Relaxed structures: ScInGa2N4

In ScInGa2N4, every In atom was replaced by Al or Y. Each began in the structure of ScInGa2N4, and the atoms and the lattice relaxed within its symmetry.

ScAlGa2N4 (Pm), relaxed in PBEsol (Quantum ESPRESSO):
{"group": "Pm", "cell": {"a": 5.173, "b": 3.24, "c": 5.642, "beta": 90.11}, "sites": [["Al", "1b", 0.9994, 0.5, 0.1728], ["Ga", "1a", 0.5007, 0, 0.3302], ["Ga", "1a", 0.999, 0, 0.6623], ["N", "1a", 0.1187, 0, 0.3265], ["N", "1a", 0.6242, 0, 0.6498], ["N", "1b", 0.0981, 0.5, 0.8434], ["N", "1b", 0.6336, 0.5, 0.1812], ["Sc", "1b", 0.5063, 0.5, 0.8339]]}

ScYGa2N4 (Pm), held on the lattice of ScInGa2N4, relaxed in PBEsol (Quantum ESPRESSO):
{"group": "Pm", "cell": {"a": 5.339, "b": 3.336, "c": 5.842, "beta": 90.23}, "sites": [["Ga", "1a", 0.0015, 0, 0.3304], ["Ga", "1a", 0.4982, 0, 0.6626], ["N", "1a", 0.1427, 0, 0.6286], ["N", "1a", 0.6374, 0, 0.3546], ["N", "1b", 0.1126, 0.5, 0.1847], ["N", "1b", 0.5787, 0.5, 0.834], ["Sc", "1b", 0.5034, 0.5, 0.185], ["Y", "1b", 0.0054, 0.5, 0.8201]]}
